Relaxed structures: Au3Ag7Sn

One point defect at a time was put into Au3Ag7Sn: Ag vacancy (next to 8 Ag, 2 Au and 1 Sn); Ag-on-Au antisite; O interstitial. The perfect cell has 33 atoms. Its lattice was held, and the atoms relaxed.

Au3Ag7Sn (P3m1), relaxed in r2SCAN:
{"group": "P3m1", "cell": {"a": 5.761, "c": 7.198}, "sites": [["Ag", "1a", 0, 0, 0.0018], ["Ag", "3d", 0.3354, 0.1677, 0.6664], ["Ag", "3d", 0.5026, 0.0051, 0.0053], ["Au", "3d", 0.165, 0.33, 0.3286], ["Sn", "1b", "1/3", "2/3", 0.6539]]}

Au3Ag7Sn (P3m1), relaxed in PBEsol:
{"group": "P3m1", "cell": {"a": 5.7, "c": 7.105}, "sites": [["Ag", "1a", 0, 0, 0.9997], ["Ag", "3d", 0.3356, 0.1678, 0.665], ["Ag", "3d", 0.5025, 0.0049, 0.0054], ["Au", "3d", 0.1653, 0.3306, 0.329], ["Sn", "1b", "1/3", "2/3", 0.6591]]}

A neutral Ag vacancy (next to 8 Ag, 2 Au and 1 Sn) in Au3Ag7Sn (P3m1), 33-atom cell, relaxed in r2SCAN:
32
Lattice="-2.8805 -4.9892 7.1977 5.761 0 7.1977 -2.8805 4.9892 7.1977" pbc="T T T"
Ag 0.001 -1.682 4.816
Ag -1.439 0.836 4.832
Ag 1.444 0.836 4.799
Ag -2.87 -4.947 7.21
Ag 1.378 -2.499 7.243
Ag -2.869 -0.006 7.235
Ag -0.019 -0.036 7.22
Ag 2.876 0.025 7.245
Ag -1.463 2.484 7.245
Ag 1.463 2.48 7.233
Au -2.888 -3.324 9.533
Au -1.426 -0.852 9.532
Au -1.448 4.198 9.544
Au 1.431 -0.844 9.587
Au 4.339 -0.805 9.572
Au 0 1.626 9.561
Sn -2.875 -1.653 11.866
Sn -0.009 3.313 11.885
Ag 1.432 -4.161 12.001
Ag 0.012 -1.678 11.989
Sn 2.932 -1.687 11.959
Ag -4.31 0.839 12.003
Ag -1.452 0.839 12.012
Ag 1.462 0.826 11.998
Ag 2.881 3.322 12.003
Ag 1.448 -2.5 14.411
Ag -0.012 0.01 14.404
Ag -2.908 0.061 14.416
Ag 1.466 2.486 14.441
Au -1.439 -0.809 16.749
Au 1.417 -0.833 16.732
Au -0.013 1.652 16.762

A neutral Ag vacancy (next to 8 Ag, 2 Au and 1 Sn) in Au3Ag7Sn (P3m1), 33-atom cell, relaxed in PBEsol:
32
Lattice="-2.8498 -4.936 7.1055 5.6996 0 7.1055 -2.8498 4.936 7.1055" pbc="T T T"
Ag 0.003 -1.666 4.74
Ag 1.429 0.826 4.725
Ag -1.426 0.827 4.753
Ag -2.84 -4.895 7.105
Ag 1.366 -2.473 7.147
Ag -2.84 -0.002 7.146
Ag -0.02 -0.035 7.111
Ag -1.445 2.458 7.145
Ag 1.445 2.454 7.136
Ag 2.844 0.022 7.15
Au -2.852 -3.287 9.413
Au -1.413 -0.842 9.412
Au 0.002 1.615 9.438
Au -1.433 4.143 9.424
Au 1.42 -0.829 9.465
Au 4.29 -0.801 9.453
Ag 1.414 -4.115 11.838
Ag 0.013 -1.661 11.826
Sn -2.844 -1.637 11.756
Ag -4.263 0.83 11.838
Ag -1.435 0.83 11.841
Ag 1.449 0.818 11.838
Sn -0.008 3.278 11.775
Ag 2.849 3.286 11.839
Sn 2.902 -1.671 11.853
Ag 1.428 -2.474 14.234
Ag -0.011 0.009 14.206
Ag -2.875 0.057 14.227
Ag 1.449 2.461 14.257
Au -1.427 -0.801 16.536
Au 1.404 -0.822 16.527
Au -0.015 1.64 16.551

A neutral Ag-on-Au antisite in Au3Ag7Sn (P3m1), 33-atom cell, relaxed in r2SCAN:
33
Lattice="-2.8805 -4.9892 7.1977 5.761 0 7.1977 -2.8805 4.9892 7.1977" pbc="T T T"
Ag 0.001 -0.003 0.02
Ag -0.004 -1.677 4.803
Ag -1.445 0.841 4.78
Ag 1.456 0.832 4.796
Ag -1.418 -2.506 7.242
Ag 1.418 -2.505 7.235
Ag -2.874 0.016 7.22
Ag 0.001 0.004 7.209
Ag 2.885 0.025 7.232
Ag -1.461 2.478 7.235
Ag 1.47 2.488 7.239
Au -2.872 -3.33 9.564
Au -1.434 -0.824 9.561
Au 1.43 -0.795 9.562
Au 4.329 -0.817 9.564
Au -0.003 1.65 9.563
Au -1.474 4.144 9.569
Sn -2.868 -1.669 11.917
Sn 2.882 -1.667 11.896
Sn 0.004 3.324 11.911
Ag 1.438 -4.159 11.988
Ag 0.007 -1.673 11.991
Ag -4.313 0.827 11.993
Ag -1.454 0.837 11.984
Ag 1.45 0.841 12
Ag 2.887 3.318 11.996
Ag 1.428 -2.51 14.424
Ag -2.883 0.028 14.442
Ag -0.002 -0.001 14.412
Ag 1.466 2.469 14.454
Ag 1.418 -0.818 16.748
Au -1.437 -0.814 16.764
Au -0.028 1.647 16.762

A neutral Ag-on-Au antisite in Au3Ag7Sn (P3m1), 33-atom cell, relaxed in PBEsol:
33
Lattice="-2.8498 -4.936 7.1055 5.6996 0 7.1055 -2.8498 4.936 7.1055" pbc="T T T"
Ag -0.003 -1.66 4.73
Ag -1.431 0.832 4.713
Ag 1.439 0.825 4.725
Ag -1.403 -2.479 7.148
Ag 1.404 -2.478 7.144
Ag -2.845 0.017 7.134
Ag 0.002 0.003 7.102
Ag 2.853 0.024 7.141
Ag -1.445 2.452 7.142
Ag 1.451 2.461 7.145
Ag -2.849 4.934 7.108
Au -2.843 -3.296 9.442
Au -1.417 -0.818 9.442
Au 1.417 -0.795 9.442
Au 4.283 -0.813 9.443
Au -0.002 1.634 9.443
Au -1.45 4.105 9.446
Ag 1.419 -4.113 11.826
Ag 0.005 -1.656 11.829
Sn -2.843 -1.648 11.791
Sn 2.851 -1.648 11.783
Ag -4.266 0.822 11.831
Ag -1.439 0.828 11.824
Ag 1.436 0.832 11.836
Sn 0.003 3.289 11.793
Ag 2.855 3.281 11.833
Ag 1.412 -2.482 14.243
Ag -0.001 -0.001 14.213
Ag -2.852 0.025 14.253
Ag 1.448 2.446 14.265
Ag 1.406 -0.811 16.54
Au -1.422 -0.809 16.551
Au -0.021 1.632 16.551

A neutral O interstitial in Au3Ag7Sn (P3m1), 33-atom cell, relaxed in r2SCAN (doubtful: a reported test of magnetic order or of stability may not show what is said of it):
34
Lattice="-2.8805 -4.9892 7.1977 5.761 0 7.1977 -2.8805 4.9892 7.1977" pbc="T T T"
Ag 0.087 -1.657 4.711
Ag -1.507 0.873 4.763
Ag 1.397 0.851 4.78
O -1.703 -2.276 5.953
Ag -0.09 -0.053 7.132
Ag -2.877 -4.904 7.187
Ag 2.886 0.025 7.177
Ag 1.439 2.447 7.243
Ag -1.47 2.476 7.192
Au 1.362 -0.755 9.435
Au -2.996 -3.304 9.527
Ag -0.1 -3.28 9.48
Au -1.496 -0.769 9.522
Au -0.037 1.661 9.536
Au -1.518 4.163 9.496
Au 4.286 -0.79 9.57
Sn 2.731 -1.566 11.8
Sn -2.911 -1.644 11.876
Sn -0.021 3.323 11.874
Ag 1.396 -4.128 11.976
Ag -0.056 -1.673 12.014
Ag -4.301 0.771 11.964
Ag -1.443 0.829 11.982
Ag 1.419 0.88 12.012
Ag 2.837 3.354 12.008
Ag 1.396 -2.482 14.426
Ag -2.899 0.016 14.37
Ag -0.028 0.012 14.397
Ag 2.842 0.032 14.425
Ag -1.463 2.49 14.359
Ag 1.475 2.509 14.469
Au -1.448 -0.819 16.74
Au 1.393 -0.792 16.728
Au -0.004 1.675 16.783

A neutral O interstitial in Au3Ag7Sn (P3m1), 33-atom cell, relaxed in PBEsol (doubtful: a reported test of magnetic order or of stability may not show what is said of it):
34
Lattice="-2.8498 -4.936 7.1055 5.6996 0 7.1055 -2.8498 4.936 7.1055" pbc="T T T"
Ag 0.072 -1.643 4.632
Ag 1.383 0.84 4.709
Ag -1.486 0.855 4.697
O -1.625 -2.284 5.979
Ag -0.084 -0.053 7.036
Ag 1.392 -2.464 7.071
Ag 2.844 0.031 7.092
Ag 1.413 2.431 7.134
Ag -1.459 2.452 7.095
Au 1.359 -0.75 9.347
Au -2.958 -3.269 9.401
Ag -0.094 -3.248 9.373
Au -1.481 -0.77 9.395
Au 4.236 -0.784 9.44
Au -0.037 1.644 9.409
Au -1.501 4.115 9.373
Sn -2.879 -1.629 11.748
Sn 2.732 -1.57 11.72
Ag 1.384 -4.085 11.816
Ag -0.049 -1.651 11.838
Ag -4.259 0.776 11.782
Ag -1.432 0.824 11.811
Ag 1.41 0.865 11.834
Sn -0.019 3.289 11.754
Ag 2.809 3.314 11.836
Ag 2.849 -4.849 14.181
Ag 1.371 -2.449 14.24
Ag -2.878 0.023 14.178
Ag -0.036 0.019 14.191
Ag 2.804 0.039 14.241
Ag 1.449 2.49 14.263
Au -1.443 -0.809 16.521
Au 1.372 -0.784 16.516
Au -0.013 1.668 16.553
